Relaxed structures: MgY3Zn4

In MgY3Zn4, one Mg atom in 4 was replaced by Mn or In. All runs used one cell of 32 atoms, in which the atoms and the lattice relaxed.

Mn substituting for Mg in MgY3Zn4 (R-3m), 1 in 4, spin-polarized, relaxed in r2SCAN:
{"group": "R-3m", "cell": {"a": 9.811, "c": 24.432}, "sites": [["Mg", "9d", 0, 0.5, 0.5], ["Mn", "3b", 0, 0, 0.5], ["Y", "3a", 0, 0, 0], ["Y", "6c", 0, 0, 0.2444], ["Y", "9e", 0, 0.5, 0], ["Y", "18h", 0.0001, 0.5001, 0.7555], ["Zn", "6c", 0, 0, 0.1245], ["Zn", "6c", 0, 0, 0.3771], ["Zn", "18h", 0.0005, 0.5002, 0.6257], ["Zn", "18h", 0.0054, 0.5027, 0.1252]]}

Mn substituting for Mg in MgY3Zn4 (R-3m), 1 in 4, spin-polarized, relaxed in PBEsol:
{"group": "R-3m", "cell": {"a": 9.698, "c": 24.132}, "sites": [["Mg", "9e", 0, 0.5, 0], ["Mn", "3a", 0, 0, 0], ["Y", "3b", 0, 0, 0.5], ["Y", "6c", 0, 0, 0.2554], ["Y", "9d", 0, 0.5, 0.5], ["Y", "18h", 0.0015, 0.5008, 0.255], ["Zn", "6c", 0, 0, 0.1202], ["Zn", "6c", 0, 0, 0.3755], ["Zn", "18h", 0.0001, 0.5001, 0.1255], ["Zn", "18h", 0.0101, 0.505, 0.6256]]}

In substituting for Mg in MgY3Zn4 (R-3m), 1 in 4, relaxed in r2SCAN:
{"group": "R-3m", "cell": {"a": 9.803, "c": 24.666}, "sites": [["In", "3b", 0, 0, 0.5], ["Mg", "9d", 0, 0.5, 0.5], ["Y", "3a", 0, 0, 0], ["Y", "6c", 0, 0, 0.2438], ["Y", "9e", 0, 0.5, 0], ["Y", "18h", 0.0029, 0.5014, 0.2437], ["Zn", "6c", 0, 0, 0.1243], ["Zn", "6c", 0, 0, 0.3711], ["Zn", "18h", 0.0015, 0.5007, 0.6272], ["Zn", "18h", 0.005, 0.5025, 0.8755]]}

In substituting for Mg in MgY3Zn4 (R-3m), 1 in 4, relaxed in PBEsol:
{"group": "R-3m", "cell": {"a": 9.703, "c": 24.38}, "sites": [["In", "3b", 0, 0, 0.5], ["Mg", "9d", 0, 0.5, 0.5], ["Y", "3a", 0, 0, 0], ["Y", "6c", 0, 0, 0.2442], ["Y", "9e", 0, 0.5, 0], ["Y", "18h", 0.003, 0.5015, 0.244], ["Zn", "6c", 0, 0, 0.1242], ["Zn", "6c", 0, 0, 0.3718], ["Zn", "18h", 0.0015, 0.5007, 0.6267], ["Zn", "18h", 0.0048, 0.5024, 0.8756]]}
